Relaxed structures: HgZnSe2

Hydrostatic pressure was applied to HgZnSe2. The atoms and the lattice relaxed at each pressure.

HgZnSe2 (Cm), relaxed in WC (SIESTA):
{"group": "Cm", "cell": {"a": 13.918, "b": 4.182, "c": 7.317, "beta": 99.52}, "sites": [["Hg", "2a", 0.0009, 0, 0.0006], ["Hg", "2a", 0.243, 0, 0.7302], ["Se", "2a", 0.1713, 0.5, 0.5257], ["Se", "2a", 0.1953, 0, 0.0697], ["Se", "2a", 0.4285, 0.5, 0.3171], ["Se", "2a", 0.4373, 0, 0.7874], ["Zn", "2a", 0.2481, 0.5, 0.2438], ["Zn", "2a", 0.4908, 0, 0.4822]]}

HgZnSe2 (Cm), at 1 GPa, relaxed in r2SCAN (our DFT code):
{"group": "Cm", "cell": {"a": 13.764, "b": 4.133, "c": 7.253, "beta": 99.49}, "sites": [["Hg", "2a", 0.2432, 0, 0.7305], ["Hg", "2a", 0.4998, 0.5, 0.003], ["Se", "2a", 0.171, 0.5, 0.5227], ["Se", "2a", 0.1956, 0, 0.0703], ["Se", "2a", 0.4279, 0.5, 0.3198], ["Se", "2a", 0.4382, 0, 0.7858], ["Zn", "2a", 0.2479, 0.5, 0.242], ["Zn", "2a", 0.4916, 0, 0.4825]]}

HgZnSe2 (Cm), at 1 GPa, relaxed in PBEsol (our DFT code):
{"group": "Cm", "cell": {"a": 13.685, "b": 4.109, "c": 7.197, "beta": 99.54}, "sites": [["Hg", "2a", 0.2432, 0, 0.7311], ["Hg", "2a", 0.4999, 0.5, 0.0019], ["Se", "2a", 0.1713, 0.5, 0.5239], ["Se", "2a", 0.1951, 0, 0.0703], ["Se", "2a", 0.4282, 0.5, 0.319], ["Se", "2a", 0.4378, 0, 0.786], ["Zn", "2a", 0.248, 0.5, 0.2422], ["Zn", "2a", 0.4917, 0, 0.4822]]}

HgZnSe2 (Cm), at 1 GPa, relaxed in r2SCAN+SOC (our DFT code):
{"group": "Cm", "cell": {"a": 13.745, "b": 4.13, "c": 7.233, "beta": 99.56}, "sites": [["Hg", "2a", 0.2433, 0, 0.7307], ["Hg", "2a", 0.4997, 0.5, 0.0025], ["Se", "2a", 0.1715, 0.5, 0.5238], ["Se", "2a", 0.195, 0, 0.0695], ["Se", "2a", 0.4281, 0.5, 0.3192], ["Se", "2a", 0.4379, 0, 0.7865], ["Zn", "2a", 0.2478, 0.5, 0.2416], ["Zn", "2a", 0.4918, 0, 0.4827]]}

HgZnSe2 (Cm), at 1 GPa, relaxed in WC (SIESTA):
{"group": "Cm", "cell": {"a": 13.833, "b": 4.155, "c": 7.28, "beta": 99.5}, "sites": [["Hg", "2a", 0.0012, 0, 0.0026], ["Hg", "2a", 0.2432, 0, 0.7288], ["Se", "2a", 0.1708, 0.5, 0.5243], ["Se", "2a", 0.1958, 0, 0.0688], ["Se", "2a", 0.4281, 0.5, 0.3181], ["Se", "2a", 0.4376, 0, 0.7883], ["Zn", "2a", 0.2478, 0.5, 0.2429], ["Zn", "2a", 0.4905, 0, 0.4828]]}

HgZnSe2 (Cm), at 2 GPa, relaxed in r2SCAN (our DFT code):
{"group": "Cm", "cell": {"a": 13.692, "b": 4.109, "c": 7.219, "beta": 99.47}, "sites": [["Hg", "2a", 0.2434, 0, 0.7298], ["Hg", "2a", 0.4999, 0.5, 0.0044], ["Se", "2a", 0.1708, 0.5, 0.5219], ["Se", "2a", 0.1957, 0, 0.0696], ["Se", "2a", 0.4277, 0.5, 0.3206], ["Se", "2a", 0.4384, 0, 0.7863], ["Zn", "2a", 0.2477, 0.5, 0.2412], ["Zn", "2a", 0.4915, 0, 0.4828]]}

HgZnSe2 (Cm), at 2 GPa, relaxed in PBEsol (our DFT code):
{"group": "Cm", "cell": {"a": 13.612, "b": 4.086, "c": 7.162, "beta": 99.53}, "sites": [["Hg", "2a", 0.2433, 0, 0.7304], ["Hg", "2a", 0.4999, 0.5, 0.0032], ["Se", "2a", 0.1711, 0.5, 0.5231], ["Se", "2a", 0.1953, 0, 0.0697], ["Se", "2a", 0.4279, 0.5, 0.3198], ["Se", "2a", 0.438, 0, 0.7865], ["Zn", "2a", 0.2478, 0.5, 0.2415], ["Zn", "2a", 0.4916, 0, 0.4824]]}

HgZnSe2 (Cm), at 2 GPa, relaxed in r2SCAN+SOC (our DFT code):
{"group": "Cm", "cell": {"a": 13.674, "b": 4.106, "c": 7.199, "beta": 99.54}, "sites": [["Hg", "2a", 0.2435, 0, 0.73], ["Hg", "2a", 0.4997, 0.5, 0.0039], ["Se", "2a", 0.1713, 0.5, 0.523], ["Se", "2a", 0.1952, 0, 0.0689], ["Se", "2a", 0.4279, 0.5, 0.32], ["Se", "2a", 0.4382, 0, 0.787], ["Zn", "2a", 0.2476, 0.5, 0.2409], ["Zn", "2a", 0.4917, 0, 0.483]]}

HgZnSe2 (Cm), at 2 GPa, relaxed in WC (SIESTA):
{"group": "Cm", "cell": {"a": 13.761, "b": 4.128, "c": 7.246, "beta": 99.48}, "sites": [["Hg", "2a", 0.0011, 0, 0.0038], ["Hg", "2a", 0.2434, 0, 0.7287], ["Se", "2a", 0.1707, 0.5, 0.5236], ["Se", "2a", 0.1959, 0, 0.0685], ["Se", "2a", 0.4279, 0.5, 0.3189], ["Se", "2a", 0.4379, 0, 0.7884], ["Zn", "2a", 0.2476, 0.5, 0.2421], ["Zn", "2a", 0.4906, 0, 0.4826]]}

HgZnSe2 (Cm), at 4 GPa, relaxed in r2SCAN (our DFT code):
{"group": "Cm", "cell": {"a": 13.561, "b": 4.065, "c": 7.159, "beta": 99.44}, "sites": [["Hg", "2a", 0, 0, 0.0081], ["Hg", "2a", 0.244, 0, 0.7276], ["Se", "2a", 0.1704, 0.5, 0.5198], ["Se", "2a", 0.196, 0, 0.0674], ["Se", "2a", 0.4271, 0.5, 0.3226], ["Se", "2a", 0.439, 0, 0.788], ["Zn", "2a", 0.2472, 0.5, 0.2392], ["Zn", "2a", 0.4913, 0, 0.484]]}

HgZnSe2 (Cm), at 4 GPa, relaxed in PBEsol (our DFT code):
{"group": "Cm", "cell": {"a": 13.477, "b": 4.046, "c": 7.097, "beta": 99.51}, "sites": [["Hg", "2a", 0.0002, 0, 0.007], ["Hg", "2a", 0.2439, 0, 0.7277], ["Se", "2a", 0.1707, 0.5, 0.5209], ["Se", "2a", 0.1958, 0, 0.0674], ["Se", "2a", 0.4273, 0.5, 0.3221], ["Se", "2a", 0.4387, 0, 0.7886], ["Zn", "2a", 0.2473, 0.5, 0.2393], ["Zn", "2a", 0.4913, 0, 0.4836]]}

HgZnSe2 (Cm), at 4 GPa, relaxed in r2SCAN+SOC (our DFT code):
{"group": "Cm", "cell": {"a": 13.545, "b": 4.063, "c": 7.138, "beta": 99.51}, "sites": [["Hg", "2a", 0.244, 0, 0.7279], ["Hg", "2a", 0.4999, 0.5, 0.0072], ["Se", "2a", 0.1709, 0.5, 0.521], ["Se", "2a", 0.1955, 0, 0.0669], ["Se", "2a", 0.4273, 0.5, 0.3219], ["Se", "2a", 0.4387, 0, 0.7886], ["Zn", "2a", 0.2472, 0.5, 0.239], ["Zn", "2a", 0.4915, 0, 0.4841]]}

HgZnSe2 (Cm), at 4 GPa, relaxed in WC (SIESTA):
{"group": "Cm", "cell": {"a": 13.638, "b": 4.082, "c": 7.182, "beta": 99.42}, "sites": [["Hg", "2a", 0.0021, 0, 0.0106], ["Hg", "2a", 0.2449, 0, 0.7229], ["Se", "2a", 0.1695, 0.5, 0.5197], ["Se", "2a", 0.1968, 0, 0.0636], ["Se", "2a", 0.4266, 0.5, 0.3227], ["Se", "2a", 0.4389, 0, 0.7928], ["Zn", "2a", 0.2466, 0.5, 0.2385], ["Zn", "2a", 0.4897, 0, 0.4857]]}
